Relaxed structures: SnSi7

In SnSi7, one Sn atom in 4 was replaced by Al, Er or Bi. All runs used one cell of 32 atoms, in which the atoms and the lattice relaxed.

Al substituting for Sn in SnSi7 (Amm2), 1 in 4, relaxed in r2SCAN (VASP):
{"group": "Imm2", "cell": {"a": 7.881, "b": 15.606, "c": 11.179}, "sites": [["Al", "2a", 0, 0, 0.7547], ["Si", "2a", 0, 0, 0.2505], ["Si", "2b", 0, 0.5, 0.2525], ["Si", "4c", 0.2373, 0, 0.381], ["Si", "4c", 0.2458, 0.5, 0.3754], ["Si", "4d", 0, 0.1175, 0.6151], ["Si", "4d", 0, 0.1252, 0.1253], ["Si", "4d", 0, 0.2502, 0.2507], ["Si", "4d", 0, 0.3741, 0.6095], ["Si", "4d", 0, 0.3757, 0.126], ["Si", "8e", 0.2372, 0.2499, 0.3812], ["Si", "8e", 0.2485, 0.1248, 0.5015], ["Si", "8e", 0.2493, 0.1238, 0.9986], ["Sn", "2b", 0, 0.5, 0.7506], ["Sn", "4d", 0, 0.2476, 0.7503]]}

Al substituting for Sn in SnSi7 (Amm2), 1 in 4, relaxed in PBEsol (VASP):
{"group": "Imm2", "cell": {"a": 7.873, "b": 15.576, "c": 11.161}, "sites": [["Al", "2a", 0, 0, 0.7554], ["Si", "2a", 0, 0, 0.2504], ["Si", "2b", 0, 0.5, 0.2525], ["Si", "4c", 0.2373, 0, 0.381], ["Si", "4c", 0.2454, 0.5, 0.3755], ["Si", "4d", 0, 0.117, 0.6147], ["Si", "4d", 0, 0.1252, 0.1254], ["Si", "4d", 0, 0.2503, 0.2506], ["Si", "4d", 0, 0.3738, 0.6095], ["Si", "4d", 0, 0.3758, 0.1259], ["Si", "8e", 0.2372, 0.2499, 0.3812], ["Si", "8e", 0.2489, 0.1237, 0.9987], ["Si", "8e", 0.2491, 0.1249, 0.5015], ["Sn", "2b", 0, 0.5, 0.7506], ["Sn", "4d", 0, 0.2472, 0.7502]]}

Al substituting for Sn in SnSi7 (Amm2), 1 in 4, relaxed in LDA (CP2K):
{"group": "Imm2", "cell": {"a": 7.8, "b": 15.441, "c": 11.056}, "sites": [["Al", "2a", 0, 0, 0.2449], ["Si", "2a", 0, 0, 0.7496], ["Si", "2b", 0, 0.5, 0.7474], ["Si", "4c", 0.2382, 0, 0.6195], ["Si", "4c", 0.2458, 0.5, 0.6244], ["Si", "4d", 0, 0.1176, 0.3848], ["Si", "4d", 0, 0.1252, 0.8747], ["Si", "4d", 0, 0.2503, 0.7494], ["Si", "4d", 0, 0.3739, 0.3894], ["Si", "4d", 0, 0.3758, 0.8742], ["Si", "8e", 0.238, 0.25, 0.6193], ["Si", "8e", 0.2489, 0.1249, 0.4987], ["Si", "8e", 0.2493, 0.1238, 0.0011], ["Sn", "2b", 0, 0.5, 0.2496], ["Sn", "4d", 0, 0.2473, 0.2498]]}

Bi substituting for Sn in SnSi7 (Amm2), 1 in 4, relaxed in r2SCAN (VASP):
{"group": "Imm2", "cell": {"a": 7.947, "b": 15.733, "c": 11.161}, "sites": [["Bi", "2a", 0, 0, 0.7537], ["Si", "2a", 0, 0, 0.2501], ["Si", "2b", 0, 0.5, 0.247], ["Si", "4c", 0.2225, 0.5, 0.3858], ["Si", "4c", 0.2365, 0, 0.3799], ["Si", "4d", 0, 0.1249, 0.1248], ["Si", "4d", 0, 0.1291, 0.6074], ["Si", "4d", 0, 0.2499, 0.2499], ["Si", "4d", 0, 0.3746, 0.124], ["Si", "4d", 0, 0.375, 0.6123], ["Si", "8e", 0.2355, 0.25, 0.3805], ["Si", "8e", 0.2486, 0.374, 0.5011], ["Si", "8e", 0.2497, 0.3753, 0.999], ["Sn", "2b", 0, 0.5, 0.7517], ["Sn", "4d", 0, 0.2505, 0.7532]]}

Bi substituting for Sn in SnSi7 (Amm2), 1 in 4, relaxed in PBEsol (VASP):
{"group": "Imm2", "cell": {"a": 7.939, "b": 15.709, "c": 11.13}, "sites": [["Bi", "2a", 0, 0, 0.7537], ["Si", "2a", 0, 0, 0.2499], ["Si", "2b", 0, 0.5, 0.2464], ["Si", "4c", 0.2224, 0.5, 0.3861], ["Si", "4c", 0.2363, 0, 0.3799], ["Si", "4d", 0, 0.1249, 0.1248], ["Si", "4d", 0, 0.1294, 0.6073], ["Si", "4d", 0, 0.2498, 0.2497], ["Si", "4d", 0, 0.3744, 0.1239], ["Si", "4d", 0, 0.3751, 0.6119], ["Si", "8e", 0.2352, 0.2499, 0.3806], ["Si", "8e", 0.2491, 0.3754, 0.9991], ["Si", "8e", 0.2493, 0.3738, 0.5011], ["Sn", "2b", 0, 0.5, 0.7519], ["Sn", "4d", 0, 0.2507, 0.7536]]}

Bi substituting for Sn in SnSi7 (Amm2), 1 in 4, relaxed in LDA (CP2K):
{"group": "Imm2", "cell": {"a": 7.87, "b": 15.575, "c": 11.013}, "sites": [["Bi", "2a", 0, 0, 0.753], ["Si", "2a", 0, 0, 0.25], ["Si", "2b", 0, 0.5, 0.2467], ["Si", "4c", 0.2236, 0.5, 0.3859], ["Si", "4c", 0.2372, 0, 0.3796], ["Si", "4d", 0, 0.1249, 0.1248], ["Si", "4d", 0, 0.1297, 0.6077], ["Si", "4d", 0, 0.2498, 0.2499], ["Si", "4d", 0, 0.3744, 0.124], ["Si", "4d", 0, 0.3752, 0.613], ["Si", "8e", 0.2361, 0.2499, 0.3802], ["Si", "8e", 0.2491, 0.3754, 0.9991], ["Si", "8e", 0.2492, 0.3738, 0.5013], ["Sn", "2b", 0, 0.5, 0.7517], ["Sn", "4d", 0, 0.2507, 0.7532]]}
